Relaxed structures: MgZrAl

In MgZrAl, one Al atom in 9 (next to 2 Al, 3 Mg and 6 Zr) was replaced by Zn or Cd. All runs used one cell of 27 atoms, in which the atoms and the lattice relaxed.

MgZrAl (P-62m), relaxed in PBEsol (our DFT code):
{"group": "P-62m", "cell": {"a": 7.855, "c": 3.284}, "sites": [["Al", "1b", 0, 0, 0.5], ["Al", "2c", "1/3", "2/3", 0], ["Mg", "3f", 0, 0.2867, 0], ["Zr", "3g", 0, 0.62, 0.5]]}

MgZrAl (P-62m), relaxed in GAM (VASP):
{"group": "P-62m", "cell": {"a": 7.825, "c": 3.283}, "sites": [["Al", "1b", 0, 0, 0.5], ["Al", "2c", "1/3", "2/3", 0], ["Mg", "3f", 0, 0.2853, 0], ["Zr", "3g", 0, 0.6188, 0.5]]}

Zn substituting for Al (next to 2 Al, 3 Mg and 6 Zr) in MgZrAl (P-62m), 1 in 9, relaxed in r2SCAN (our DFT code):
{"group": "P-6", "cell": {"a": 7.87, "c": 9.967}, "sites": [["Al", "1c", "1/3", "2/3", 0], ["Al", "1f", "2/3", "1/3", 0.5], ["Al", "2g", 0, 0, 0.3344], ["Al", "2h", "1/3", "2/3", 0.3326], ["Al", "2i", "2/3", "1/3", 0.1626], ["Mg", "3j", 0.378, 0.0469, 0], ["Mg", "6l", 0.3838, 0.05, 0.3328], ["Zn", "1a", 0, 0, 0], ["Zr", "3k", 0.0492, 0.7151, 0.5], ["Zr", "6l", 0.0481, 0.716, 0.1663]]}

Zn substituting for Al (next to 2 Al, 3 Mg and 6 Zr) in MgZrAl (P-62m), 1 in 9, relaxed in PBEsol (our DFT code):
{"group": "P-6", "cell": {"a": 7.834, "c": 9.86}, "sites": [["Al", "1c", "1/3", "2/3", 0], ["Al", "1f", "2/3", "1/3", 0.5], ["Al", "2g", 0, 0, 0.3341], ["Al", "2h", "1/3", "2/3", 0.3325], ["Al", "2i", "2/3", "1/3", 0.1622], ["Mg", "3j", 0.3762, 0.0456, 0], ["Mg", "6l", 0.3829, 0.0489, 0.3327], ["Zn", "1a", 0, 0, 0], ["Zr", "3k", 0.0483, 0.7147, 0.5], ["Zr", "6l", 0.0471, 0.7153, 0.1662]]}

Zn substituting for Al (next to 2 Al, 3 Mg and 6 Zr) in MgZrAl (P-62m), 1 in 9, relaxed in GAM (VASP):
{"group": "P-6", "cell": {"a": 7.832, "c": 9.846}, "sites": [["Al", "1c", "1/3", "2/3", 0], ["Al", "1f", "2/3", "1/3", 0.5], ["Al", "2g", 0, 0, 0.3343], ["Al", "2h", "1/3", "2/3", 0.3339], ["Al", "2i", "2/3", "1/3", 0.1659], ["Mg", "3j", 0.3817, 0.0485, 0], ["Mg", "6l", 0.382, 0.0488, 0.3334], ["Zn", "1a", 0, 0, 0], ["Zr", "3k", 0.0485, 0.7144, 0.5], ["Zr", "6l", 0.049, 0.7142, 0.167]]}

Cd substituting for Al (next to 2 Al, 3 Mg and 6 Zr) in MgZrAl (P-62m), 1 in 9, relaxed in r2SCAN (our DFT code):
{"group": "P-6", "cell": {"a": 7.924, "c": 9.963}, "sites": [["Al", "1c", "1/3", "2/3", 0], ["Al", "1f", "2/3", "1/3", 0.5], ["Al", "2g", 0, 0, 0.3332], ["Al", "2h", "1/3", "2/3", 0.3392], ["Al", "2i", "2/3", "1/3", 0.1698], ["Cd", "1a", 0, 0, 0], ["Mg", "3j", 0.3844, 0.0508, 0], ["Mg", "6l", 0.3798, 0.0476, 0.3342], ["Zr", "3k", 0.0457, 0.7133, 0.5], ["Zr", "6l", 0.0514, 0.709, 0.1695]]}

Cd substituting for Al (next to 2 Al, 3 Mg and 6 Zr) in MgZrAl (P-62m), 1 in 9, relaxed in PBEsol (our DFT code):
{"group": "P-6", "cell": {"a": 7.888, "c": 9.854}, "sites": [["Al", "1c", "1/3", "2/3", 0], ["Al", "1f", "2/3", "1/3", 0.5], ["Al", "2g", 0, 0, 0.3329], ["Al", "2h", "1/3", "2/3", 0.3388], ["Al", "2i", "2/3", "1/3", 0.1686], ["Cd", "1a", 0, 0, 0], ["Mg", "3j", 0.3821, 0.049, 0], ["Mg", "6l", 0.3792, 0.0468, 0.334], ["Zr", "3k", 0.0451, 0.7131, 0.5], ["Zr", "6l", 0.0501, 0.7083, 0.1693]]}

Cd substituting for Al (next to 2 Al, 3 Mg and 6 Zr) in MgZrAl (P-62m), 1 in 9, relaxed in GAM (VASP):
{"group": "P-6", "cell": {"a": 7.887, "c": 9.844}, "sites": [["Al", "1c", "1/3", "2/3", 0], ["Al", "1f", "2/3", "1/3", 0.5], ["Al", "2g", 0, 0, 0.334], ["Al", "2h", "1/3", "2/3", 0.3399], ["Al", "2i", "2/3", "1/3", 0.1741], ["Cd", "1a", 0, 0, 0], ["Mg", "3j", 0.3882, 0.0531, 0], ["Mg", "6l", 0.3775, 0.046, 0.3348], ["Zr", "3k", 0.0451, 0.7118, 0.5], ["Zr", "6l", 0.0518, 0.708, 0.17]]}
